Relaxed structures: PbO2

A uniaxial stress strained PbO2 along [110]. Positive strain is tensile. The atoms and the rest of the lattice relaxed, so that the only stress is the imposed one.

PbO2 (P42/mnm), -0.8% uniaxial strain along [110], relaxed in PBE (VASP):
{"group": "Cmmm", "cell": {"a": 7.132, "b": 7.171, "c": 3.46}, "sites": [["O", "4g", 0.192, 0.5, 0], ["O", "4j", 0, 0.1922, 0.5], ["Pb", "2a", 0, 0, 0], ["Pb", "2c", 0, 0.5, 0.5]]}

PbO2 (P42/mnm), +0.8% uniaxial strain along [110], relaxed in PBE (VASP):
{"group": "Cmmm", "cell": {"a": 7.206, "b": 7.247, "c": 3.429}, "sites": [["O", "4h", 0.1919, 0, 0.5], ["O", "4i", 0, 0.308, 0], ["Pb", "2a", 0, 0, 0], ["Pb", "2c", 0, 0.5, 0.5]]}

PbO2 (P42/mnm), +1.6% uniaxial strain along [110], relaxed in PBE (VASP):
{"group": "Cmmm", "cell": {"a": 7.223, "b": 7.304, "c": 3.416}, "sites": [["O", "4h", 0.1917, 0, 0.5], ["O", "4i", 0, 0.3082, 0], ["Pb", "2a", 0, 0, 0], ["Pb", "2c", 0, 0.5, 0.5]]}

PbO2 (P42/mnm), +1.6% uniaxial strain along [110], other dimensions held, relaxed in PBE (VASP):
{"group": "Cmmm", "cell": {"a": 7.189, "b": 7.304, "c": 3.444}, "sites": [["O", "4h", 0.1915, 0, 0.5], ["O", "4i", 0, 0.3083, 0], ["Pb", "2a", 0, 0, 0], ["Pb", "2c", 0, 0.5, 0.5]]}
